Relaxed structures: Pd2GeSi

Films of Pd2GeSi with (100) faces were cut to different thicknesses. Each has the bulk's composition, and bare surfaces. Indices refer to the conventional cell of the ordered crystal (Pmn21). The in-plane lattice was held at the bulk's, and all atoms relaxed.

The (100) surface of Pd2GeSi (Pmn21), 3.5 Å film, relaxed in PBEsol (VASP):
8
Lattice="5.6607 0 0 0 6.1451 0 0 0 14.7485" pbc="T T F"
Ge 0.408 3.432 6.214
Pd 4.246 1.784 6.639
Pd 1.282 1.131 6.868
Si 3.185 5.944 7.046
Si 2.476 2.871 7.703
Pd 4.379 4.203 7.881
Pd 1.415 4.857 8.11
Ge 5.253 0.359 8.534

The (100) surface of Pd2GeSi (Pmn21), 5.2 Å film, relaxed in PBEsol (VASP):
12
Lattice="5.6607 0 0 0 6.1451 0 0 0 16.4971" pbc="T T F"
Ge 0.402 3.44 6.55
Pd 1.393 1.172 6.699
Pd 4.141 1.889 6.663
Si 3.233 5.825 6.686
Ge 5.3 0.424 8.249
Si 2.467 2.627 8.249
Pd 4.241 4.231 8.249
Pd 1.505 4.936 8.249
Pd 1.393 1.172 9.798
Pd 4.141 1.889 9.834
Si 3.233 5.825 9.811
Ge 0.402 3.44 9.947

The (100) surface of Pd2GeSi (Pmn21), 7.0 Å film, relaxed in PBEsol (VASP):
16
Lattice="5.6607 0 0 0 6.1451 0 0 0 18.2456" pbc="T T F"
Ge 0.418 3.486 6.492
Pd 1.401 1.171 6.702
Pd 4.177 1.883 6.694
Si 3.243 5.82 6.713
Si 2.458 2.624 8.207
Ge 5.319 0.417 8.264
Pd 4.241 4.24 8.255
Pd 1.522 4.94 8.277
Pd 1.42 1.167 9.991
Pd 4.139 1.867 9.969
Ge 0.342 3.489 9.981
Si 3.203 5.696 10.039
Si 2.418 2.747 11.533
Pd 4.26 4.243 11.543
Pd 1.484 4.956 11.551
Ge 5.243 0.414 11.753
